Crystal record: SrPb2SnTe4 (P2/m)

This crystal was derived from CaPb2SnTe4 (P2/m) by replacing Ca by Sr.

Method
Structure relaxed by r2SCAN in a DFT program. Also run on that structure: r2SCAN+SOC. Relaxed separately: the hybrid HSE06 and PBEsol.

Computing times, on virtual CPUs of a shared AMD EPYC server
Method | k-points | One run
r2SCAN | 5×8×5 | 2.5 min on 1 CPU
PBEsol | 5×8×5 | 90 s on 1 CPU
r2SCAN+SOC | 5×8×5 | 78 s on 6 CPUs
HSE06 | 5×8×5 | 63 s on 8 CPUs
One run is the wall time to compute the 8-atom cell from scratch, at fixed geometry with those k-points, plus any analysis of its bands, orbitals and charges, which differs between methods.

Structure
The crystal is monoclinic (P2/m). Its primitive cell in POSCAR format:
SrPb2SnTe4
1.0
-2.6702 0 -7.5576
0 4.6272 0
8.0385 0 -0.0025
Sr Sn Te Pb
1 1 4 2
Direct
0 0 0
0 0.5 0.5
0.2466 0 0.7428
0.7534 0 0.2572
0.2506 0.5 0.2562
0.7494 0.5 0.7438
0.5 0.5 0
0.5 0 0.5

Sr has 6 Te at 3.30 Å; Sn has 6 Te at 3.24 Å.

Properties
Band gap (eV): r2SCAN gives 0.87, HSE06 gives 0.99, PBEsol gives 0.55, r2SCAN+SOC gives 0.23
Formation energy (eV/atom): r2SCAN gives −0.810, HSE06 gives −0.771, PBEsol gives −0.673
Volume per atom (Å³): r2SCAN gives 35.14, HSE06 gives 34.89, PBEsol gives 33.70
Bulk modulus (GPa): PBEsol gives 43
Shear modulus (GPa): PBEsol gives 24
Debye temperature from elasticity (K): PBEsol gives 188
Highest TO phonon at Γ (cm⁻¹): r2SCAN gives 129, PBEsol gives 131

In r2SCAN the conduction edge is mainly Pb p and Sn p.

Stability
At 0 K, r2SCAN finds it unstable, with imaginary vibration at the zone centre (down to 40i cm⁻¹), though PBEsol finds no imaginary vibration at the zone centre.